Relaxed structures: In5GaTe8

Hydrostatic pressure was applied to In5GaTe8. The atoms and the lattice relaxed at each pressure.

In5GaTe8 (I-4), at 0.5 GPa, relaxed in r2SCAN (VASP):
{"group": "I-4", "cell": {"a": 10.115, "c": 8.952}, "sites": [["Ga", "2d", 0, 0.5, 0.75], ["In", "2a", 0, 0, 0], ["In", "8g", 0.2255, 0.2504, 0.382], ["Te", "8g", 0.0394, 0.2574, 0.6387], ["Te", "8g", 0.0425, 0.2557, 0.1217]]}

In5GaTe8 (I-4), at 0.5 GPa, relaxed in PBEsol (VASP):
{"group": "I-4", "cell": {"a": 9.941, "c": 8.792}, "sites": [["Ga", "2d", 0, 0.5, 0.75], ["In", "2a", 0, 0, 0], ["In", "8g", 0.2173, 0.2502, 0.3832], ["Te", "8g", 0.0404, 0.247, 0.6486], ["Te", "8g", 0.044, 0.2664, 0.1139]]}

In5GaTe8 (I-4), at 1 GPa, relaxed in r2SCAN (VASP):
{"group": "I-4", "cell": {"a": 10.06, "c": 8.904}, "sites": [["Ga", "2d", 0, 0.5, 0.75], ["In", "2a", 0, 0, 0], ["In", "8g", 0.2237, 0.2503, 0.3823], ["Te", "8g", 0.0395, 0.2548, 0.6407], ["Te", "8g", 0.0427, 0.2583, 0.1201]]}

In5GaTe8 (I-4), at 1 GPa, relaxed in PBEsol (VASP):
{"group": "I-4", "cell": {"a": 9.837, "c": 8.711}, "sites": [["Ga", "2d", 0, 0.5, 0.75], ["In", "2a", 0, 0, 0], ["In", "8g", 0.2097, 0.2498, 0.3833], ["Te", "8g", 0.0415, 0.2382, 0.6559], ["Te", "8g", 0.045, 0.2746, 0.1073]]}

In5GaTe8 (I-4), at 1.5 GPa, relaxed in r2SCAN (VASP):
{"group": "I-4", "cell": {"a": 10.005, "c": 8.859}, "sites": [["Ga", "2d", 0, 0.5, 0.75], ["In", "2a", 0, 0, 0], ["In", "8g", 0.2216, 0.2503, 0.3824], ["Te", "8g", 0.0397, 0.2519, 0.6427], ["Te", "8g", 0.043, 0.2611, 0.1183]]}

In5GaTe8 (I-4), at 1.5 GPa, relaxed in PBEsol (VASP):
{"group": "I-4", "cell": {"a": 9.702, "c": 8.571}, "sites": [["Ga", "2d", 0, 0.5, 0.75], ["In", "2a", 0, 0, 0], ["In", "8g", 0.1956, 0.249, 0.3776], ["Te", "8g", 0.0452, 0.223, 0.6655], ["Te", "8g", 0.046, 0.2877, 0.0907]]}

In5GaTe8 (I-4), at 2 GPa, relaxed in r2SCAN (VASP):
{"group": "I-4", "cell": {"a": 9.945, "c": 8.82}, "sites": [["Ga", "2d", 0, 0.5, 0.75], ["In", "2a", 0, 0, 0], ["In", "8g", 0.2189, 0.2502, 0.3824], ["Te", "8g", 0.0402, 0.2485, 0.6453], ["Te", "8g", 0.0434, 0.2644, 0.1159]]}

In5GaTe8 (I-4), at 2 GPa, relaxed in PBEsol (VASP):
{"group": "I-4", "cell": {"a": 9.631, "c": 8.535}, "sites": [["Ga", "2d", 0, 0.5, 0.75], ["In", "2a", 0, 0, 0], ["In", "8g", 0.1908, 0.2489, 0.3753], ["Te", "8g", 0.0464, 0.2919, 0.0851], ["Te", "8g", 0.0468, 0.2184, 0.6679]]}
